Relaxed structures: Sn2Mo2N5F5

Shear strain was applied to Sn2Mo2N5F5 between [001] and [010]. The strain is the decrease of the right angle between them, in hundredths of a radian. Indices refer to the conventional cell of the ordered crystal (Pm). Only the atoms relaxed in the strained cells.

Sn2Mo2N5F5 (Pm), +0.75% shear strain between [001] and [010], relaxed in PBEsol (VASP) (doubtful: the cells may differ in a second way, such as a distortion that only some of them made, so their differences needn't come from the stated change):
14
Lattice="-2.138 -0.008 -6.4601 0.0148 3.9382 0 8.1264 0.0305 -0.0005" pbc="T T T"
N 2.787 0.027 -5.759
F -1.118 3.919 -5.689
N 0.747 1.893 -5.286
F 5.264 1.981 -5.189
Mo 0.972 0.187 -5.067
Sn 4.692 3.951 -5.061
N 1.146 3.833 -3.33
N 5.214 3.94 -3.073
Sn 0.924 0.048 -1.401
Mo 5.321 3.943 -1.298
F 4.972 1.975 -1.233
F 1.064 2.013 -0.954
F 3.001 3.941 -1.035
N 7.066 3.951 -0.848

Sn2Mo2N5F5 (Pm), +1.5% shear strain between [001] and [010], relaxed in PBEsol (VASP) (doubtful: the cells may differ in a second way, such as a distortion that only some of them made, so their differences needn't come from the stated change):
14
Lattice="-2.138 -0.016 -6.4601 0.0295 3.9382 0 8.1264 0.0609 -0.0005" pbc="T T T"
N 2.788 0.036 -5.759
F -1.105 3.916 -5.69
N 0.747 1.896 -5.282
F 5.271 2 -5.191
Mo 0.973 0.19 -5.066
Sn 4.708 3.972 -5.062
N 1.165 3.834 -3.33
N 5.229 3.961 -3.073
Sn 0.925 0.051 -1.401
Mo 5.335 3.964 -1.298
F 4.977 1.996 -1.235
F 1.075 2.015 -0.955
F 3.016 3.95 -1.032
N 7.081 3.977 -0.85

Sn2Mo2N5F5 (Pm), +2.25% shear strain between [001] and [010], relaxed in PBEsol (VASP) (doubtful):
14
Lattice="-2.138 -0.0241 -6.4601 0.0443 3.9382 0 8.1264 0.0914 -0.0005" pbc="T T T"
N 2.788 0.044 -5.759
F -1.091 3.914 -5.69
N 0.749 1.9 -5.279
F 5.278 2.018 -5.191
Sn 4.679 0.054 -5.064
Mo 0.974 0.193 -5.065
N 1.182 3.837 -3.329
N 5.244 3.981 -3.074
Sn 0.926 0.054 -1.401
Mo 5.35 3.985 -1.299
F 4.983 2.017 -1.236
F 1.085 2.018 -0.955
F 3.032 3.96 -1.031
N 7.096 4.003 -0.851
